Computed properties of Nb4CrCN4 (R3m)

The starting structure is that of NbN (Fm-3m), with 1/5 of the Nb replaced by Cr and 1/5 of the N replaced by C in one ordered arrangement.

PBE: plane-wave DFT, gave the structure
PET-OMat-S: machine-learned potential, relaxed for itself
r2SCAN+rVV10: meta-GGA DFT, relaxed for itself

Computing times, on virtual CPUs of a shared Intel Xeon (Granite Rapids) server
Method | k-points | One run
PBE | 11×11×11 | 3.2 min on 4 CPUs
r2SCAN+rVV10 | 11×11×11 | 74 s on 8 CPUs
HSE06 | 6×6×6 | 3.2 min on 8 CPUs
PET-OMat-S | n/a | under 1 s on 1 CPU
One run is the wall time to compute the 10-atom cell from scratch, at fixed geometry with those k-points, plus any analysis of its bands, orbitals and charges, which differs between methods.

A machine-learned potential finds that this structure, once disturbed, distorts and gains at least 20 meV per atom. The formation energy's elemental references include diamond-cubic C. Bulk Nb4CrCN4 was computed with parallel spins. At its relaxed geometry under PBE, the lower of two antiparallel starts ends about 20 meV per magnetic atom higher, and no other order was tried.

Trigonal, R3m (No. 160, hexagonal axes), with a = 3.115 Å, c = 37.613 Å
C 3a (0, 0, 0.4022)
N 3a (0, 0, 0.9989), 3a (0, 0, 0.8046), 3a (0, 0, 0.1967), 3a (0, 0, 0.5972)
Cr 3a (0, 0, 0.5008)
Nb 3a (0, 0, 0.7028), 3a (0, 0, 0.1016), 3a (0, 0, 0.8977), 3a (0, 0, 0.2975)

At 0 K, PET-OMat-S finds it unstable, with imaginary vibration in a supercell of 40 atoms (down to 220i cm⁻¹).

Property | Method and value
Formation energy (eV/atom) | PBE gives −0.787, PET-OMat-S gives −0.756, r2SCAN+rVV10 gives −1.033
Spin moment per atom (μB) | PBE gives 0.22, r2SCAN+rVV10 gives 0.25
Volume per atom (Å³) | PBE gives 10.53, PET-OMat-S gives 10.71, r2SCAN+rVV10 gives 10.48
Bulk modulus (GPa) | PET-OMat-S gives 240

It has no band gap in PBE, and the states at the Fermi level are mainly Nb d.